Relaxed structures: BaNiAuP

Films of BaNiAuP with (100) faces were cut to different thicknesses. Each has the bulk's composition, and bare surfaces. Indices refer to the conventional cell of the ordered crystal (P4/nmm). The in-plane lattice was held at the bulk's, and all atoms relaxed.

BaNiAuP (P4/nmm), relaxed in PBEsol:
{"group": "P4/nmm", "origin": 2, "cell": {"a": 3.861, "c": 11.207}, "sites": [["Au", "2b", 0.25, 0.75, 0.5], ["Ba", "2c", 0.25, 0.25, 0.7474], ["Ni", "2a", 0.25, 0.75, 0], ["P", "2c", 0.25, 0.25, 0.1016]]}

The (100) surface of BaNiAuP (P4/nmm), 3.9 Å film, relaxed in r2SCAN:
8
Lattice="3.914 0 0 0 11.3251 0 0 0 14.9281" pbc="T T F"
P 0 0.645 6.127
Au 1.957 6.185 6.57
Ni 1.957 11.317 6.707
Ba 0 8.526 6.988
Ba 1.957 2.799 7.94
Ni 0 0.008 8.221
Au 0 5.141 8.358
P 1.957 10.68 8.801

The (100) surface of BaNiAuP (P4/nmm), 3.9 Å film, relaxed in PBEsol:
8
Lattice="3.8615 0 0 0 11.2076 0 0 0 14.9281" pbc="T T F"
P 0 0.648 6.116
Au 1.931 6.139 6.612
Ni 1.931 11.176 6.706
Ba 0 8.463 7
Ba 1.931 2.745 7.929
Ni 0 0.032 8.222
Au 0 5.069 8.316
P 1.931 10.559 8.812

The (100) surface of BaNiAuP (P4/nmm), 5.8 Å film, relaxed in r2SCAN:
12
Lattice="3.914 0 0 0 11.3251 0 0 0 16.8563" pbc="T T F"
Ba 0 8.664 5.985
P 0 0.768 6.462
Au 1.957 6.385 6.731
Ni 1.957 11.286 6.785
Ba 1.957 2.822 8.428
Au 0 5.358 8.428
P 1.957 9.853 8.428
Ni 0 10.997 8.428
Au 1.957 6.385 10.125
Ni 1.957 11.286 10.071
P 0 0.768 10.394
Ba 0 8.664 10.871

The (100) surface of BaNiAuP (P4/nmm), 5.8 Å film, relaxed in PBEsol:
12
Lattice="3.8615 0 0 0 11.2076 0 0 0 16.8563" pbc="T T F"
Ba 0 8.663 5.906
P 0 0.758 6.565
Ni 1.931 11.089 6.838
Au 1.931 6.544 6.953
Ba 1.931 2.741 8.428
Au 0 5.258 8.428
P 1.931 9.551 8.428
Ni 0 10.71 8.428
Au 1.931 6.544 9.903
Ni 1.931 11.089 10.018
P 0 0.758 10.291
Ba 0 8.663 10.951

The (100) surface of BaNiAuP (P4/nmm), 7.7 Å film, relaxed in r2SCAN:
16
Lattice="3.914 0 0 0 11.3251 0 0 0 18.7844" pbc="T T F"
P 0 0.666 6.38
Ba 0 8.606 6.362
Au 1.957 6.027 6.574
Ni 1.957 11.221 6.808
Ba 1.957 2.835 7.957
Au 0 5.733 8.449
Ni 0 11.162 8.467
P 1.957 9.99 8.605
P 0 1.335 10.179
Ni 1.957 0.163 10.317
Au 1.957 5.592 10.335
Ba 0 8.49 10.827
Ni 0 0.105 11.976
Au 0 5.298 12.21
Ba 1.957 2.719 12.422
P 1.957 10.659 12.405

The (100) surface of BaNiAuP (P4/nmm), 7.7 Å film, relaxed in PBEsol:
16
Lattice="3.8615 0 0 0 11.2076 0 0 0 18.7844" pbc="T T F"
P 0 0.685 6.398
Ba 0 8.515 6.419
Au 1.931 5.943 6.615
Ni 1.931 11.083 6.821
Ba 1.931 2.795 7.977
Au 0 5.692 8.459
Ni 0 11.054 8.48
P 1.931 9.861 8.618
P 0 1.346 10.166
Ni 1.931 0.153 10.304
Au 1.931 5.515 10.325
Ba 0 8.413 10.808
Ni 0 0.124 11.963
Au 0 5.264 12.17
Ba 1.931 2.693 12.365
P 1.931 10.523 12.386
